Crystal record: AuPdAl4 (Cccm)

AuPdAl4 was built from AuCuAl4 (Cccm; itself made from Al2Cu by substitution) by replacing Cu by Pd.

How was it computed?
Structure relaxed by PBEsol in the program VASP. Relaxed separately: the machine-learned potential PET-OMat-S.

Computing times, on virtual CPUs of a shared server
Method | k-points | One run
PBEsol (VASP) | 8×8×4 | 3.2 min on 2 CPUs
PET-OMat-S | n/a | under 1 s on 1 CPU
One run is the wall time to compute the 12-atom cell from scratch, at fixed geometry with those k-points, plus any analysis of its bands, orbitals and charges, which differs between methods.

The density of states is a broadened average over interpolated bands, and can be 20% or more from the value at the Fermi level itself. A review of the runs doubts the density of states, as the average over energy may be far from the value at the Fermi level itself, and can even change the other way.

Where are the atoms?
data_AuPdAl4
_symmetry_space_group_name_H-M 'Cccm'
_symmetry_Int_Tables_number 66
_cell_length_a 5.217
_cell_length_b 8.724
_cell_length_c 8.683
_cell_angle_alpha 90
_cell_angle_beta 90
_cell_angle_gamma 90
loop_
_atom_site_label
_atom_site_fract_x
_atom_site_fract_y
_atom_site_fract_z
Al1 0.2317 0.597 0
Al2 0.25 0.25 0.1546
Pd1 0 0.5 0.25
Au1 0 0 0.25

What does the calculation predict?
Method | Formation energy (eV/atom) | Volume per atom (Å³) | Bulk modulus (GPa) | Density of states within 0.4 eV of E_F (states/eV per atom)
PBEsol | −0.417 | 16.47 | n/a | 0.38
PET-OMat-S | −0.392 | 17.02 | 109 | n/a

It has no band gap in PBEsol.

What is known of its stability?
At 0 K, PET-OMat-S finds no imaginary vibration in a supercell of 48 atoms.